Relaxed structures: YAl3

In YAl3, every Al atom was replaced by Ga, In, Sn or Pb. Each began in the structure of YAl3, and the atoms and the lattice relaxed within its symmetry.

YAl3 (Pm-3m), relaxed in optB88-vdW (VASP):
{"group": "Pm-3m", "cell": {"a": 4.267}, "sites": [["Al", "3c", 0, 0.5, 0.5], ["Y", "1a", 0, 0, 0]]}

YAl3 (Pm-3m), relaxed in LDA (CP2K):
{"group": "Pm-3m", "cell": {"a": 4.176}, "sites": [["Al", "3c", 0, 0.5, 0.5], ["Y", "1a", 0, 0, 0]]}

YGa3 (Pm-3m), relaxed in optB88-vdW (VASP):
{"group": "Pm-3m", "cell": {"a": 4.277}, "sites": [["Ga", "3c", 0, 0.5, 0.5], ["Y", "1a", 0, 0, 0]]}

YIn3 (Pm-3m), relaxed in optB88-vdW (VASP):
{"group": "Pm-3m", "cell": {"a": 4.642}, "sites": [["In", "3c", 0, 0.5, 0.5], ["Y", "1a", 0, 0, 0]]}

YSn3 (Pm-3m), relaxed in optB88-vdW (VASP):
{"group": "Pm-3m", "cell": {"a": 4.723}, "sites": [["Sn", "3c", 0, 0.5, 0.5], ["Y", "1a", 0, 0, 0]]}

YPb3 (Pm-3m), relaxed in optB88-vdW (VASP):
{"group": "Pm-3m", "cell": {"a": 4.879}, "sites": [["Pb", "3c", 0, 0.5, 0.5], ["Y", "1a", 0, 0, 0]]}

YGa3 (Pm-3m), held on the lattice of YAl3, relaxed in optB88-vdW (VASP):
{"group": "Pm-3m", "cell": {"a": 4.267}, "sites": [["Ga", "3c", 0, 0.5, 0.5], ["Y", "1a", 0, 0, 0]]}
